Relaxed structures: Au3Ag

One point defect at a time was put into Au3Ag: Ag vacancy; Au vacancy (next to 4 Ag and 8 Au); Ag interstitial. The perfect cell has 32 atoms. Its lattice was held, and the atoms relaxed.

Au3Ag (Cmmm), relaxed in r2SCAN:
{"group": "Cmmm", "cell": {"a": 5.849, "b": 8.268, "c": 2.887}, "sites": [["Ag", "2a", 0, 0, 0], ["Au", "2b", 0, 0.5, 0], ["Au", "4f", 0.25, 0.25, 0.5]]}

A neutral Ag vacancy in Au3Ag (Cmmm), 32-atom cell, relaxed in r2SCAN:
{"group": "Fmmm", "cell": {"a": 11.548, "b": 11.697, "c": 16.536}, "sites": [["Ag", "4b", 0, 0, 0.5], ["Ag", "8c", 0, 0.25, 0.25], ["Ag", "8f", 0.25, 0.25, 0.25], ["Ag", "8g", 0.2432, 0, 0], ["Au", "8d", 0.25, 0, 0.25], ["Au", "8e", 0.25, 0.25, 0], ["Au", "8h", 0, 0.2439, 0], ["Au", "8i", 0, 0, 0.2509], ["Au", "32p", 0.1232, 0.1233, 0.1243], ["Au", "32p", 0.1255, 0.1253, 0.3762]]}

A neutral Ag vacancy in Au3Ag (Cmmm), 32-atom cell, relaxed in PBEsol:
{"group": "Fmmm", "cell": {"a": 11.448, "b": 11.541, "c": 16.36}, "sites": [["Ag", "4b", 0, 0, 0.5], ["Ag", "8c", 0, 0.25, 0.25], ["Ag", "8f", 0.25, 0.25, 0.25], ["Ag", "8g", 0.244, 0, 0], ["Au", "8d", 0.25, 0, 0.25], ["Au", "8e", 0.25, 0.25, 0], ["Au", "8h", 0, 0.2444, 0], ["Au", "8i", 0, 0, 0.2508], ["Au", "32p", 0.1233, 0.1234, 0.1243], ["Au", "32p", 0.1255, 0.1254, 0.3762]]}

A neutral Au vacancy (next to 4 Ag and 8 Au) in Au3Ag (Cmmm), 32-atom cell, relaxed in r2SCAN:
{"group": "C2/m", "cell": {"a": 11.697, "b": 11.548, "c": 10.128, "beta": 125.27}, "sites": [["Ag", "8j", 0.2461, 0.3766, 0.7459], ["Ag", "8j", 0.2497, 0.1253, 0.7495], ["Au", "2a", 0, 0, 0], ["Au", "2b", 0, 0.5, 0], ["Au", "2c", 0, 0, 0.5], ["Au", "4e", 0.25, 0.25, 0], ["Au", "4f", 0.25, 0.25, 0.5], ["Au", "4g", 0, 0.2492, 0], ["Au", "4h", 0, 0.2551, 0.5], ["Au", "4i", 0.2451, 0.5, 0.4988], ["Au", "4i", 0.2489, 0.5, 0.9978], ["Au", "8j", 0.0005, 0.3766, 0.2546], ["Au", "8j", 0.0011, 0.1249, 0.252]]}

A neutral Au vacancy (next to 4 Ag and 8 Au) in Au3Ag (Cmmm), 32-atom cell, relaxed in PBEsol:
{"group": "C2/m", "cell": {"a": 11.541, "b": 11.448, "c": 10.011, "beta": 125.2}, "sites": [["Ag", "8j", 0.2465, 0.3766, 0.7464], ["Ag", "8j", 0.2497, 0.1253, 0.7491], ["Au", "2a", 0, 0, 0], ["Au", "2b", 0, 0.5, 0], ["Au", "2c", 0, 0, 0.5], ["Au", "4e", 0.25, 0.25, 0], ["Au", "4f", 0.25, 0.25, 0.5], ["Au", "4g", 0, 0.2493, 0], ["Au", "4h", 0, 0.2547, 0.5], ["Au", "4i", 0.2454, 0.5, 0.4992], ["Au", "4i", 0.2495, 0.5, 0.9989], ["Au", "8j", 0.0003, 0.3767, 0.254], ["Au", "8j", 0.0013, 0.1251, 0.2521]]}

A neutral Ag interstitial in Au3Ag (Cmmm), 32-atom cell, relaxed in r2SCAN:
{"group": "Fmm2", "cell": {"a": 11.548, "b": 16.536, "c": 11.697}, "sites": [["Ag", "4a", 0, 0, 0.9827], ["Ag", "8d", 0.1194, 0, 0.6135], ["Ag", "8d", 0.144, 0, 0.15], ["Ag", "16e", 0.1266, 0.2474, 0.3759], ["Au", "8c", 0, 0.1194, 0.7627], ["Au", "8c", 0, 0.1257, 0.2492], ["Au", "8c", 0, 0.1281, 0.501], ["Au", "8c", 0, 0.1518, 0.0109], ["Au", "8d", 0.1146, 0, 0.3829], ["Au", "8d", 0.1615, 0, 0.8367], ["Au", "16e", 0.1268, 0.2399, 0.6287], ["Au", "16e", 0.2414, 0.1213, 0.9981], ["Au", "16e", 0.243, 0.1347, 0.2481]]}

A neutral Ag interstitial in Au3Ag (Cmmm), 32-atom cell, relaxed in PBEsol:
{"group": "Fmm2", "cell": {"a": 11.448, "b": 16.36, "c": 11.541}, "sites": [["Ag", "4a", 0, 0, 0.9894], ["Ag", "8d", 0.1185, 0, 0.6147], ["Ag", "8d", 0.1479, 0, 0.1511], ["Ag", "16e", 0.1268, 0.2462, 0.375], ["Au", "8c", 0, 0.1205, 0.7609], ["Au", "8c", 0, 0.1247, 0.2469], ["Au", "8c", 0, 0.128, 0.5006], ["Au", "8c", 0, 0.1522, 0.0069], ["Au", "8d", 0.1154, 0, 0.3827], ["Au", "8d", 0.1585, 0, 0.84], ["Au", "16e", 0.1268, 0.2411, 0.6282], ["Au", "16e", 0.242, 0.1218, 0.9987], ["Au", "16e", 0.2449, 0.1342, 0.2489]]}
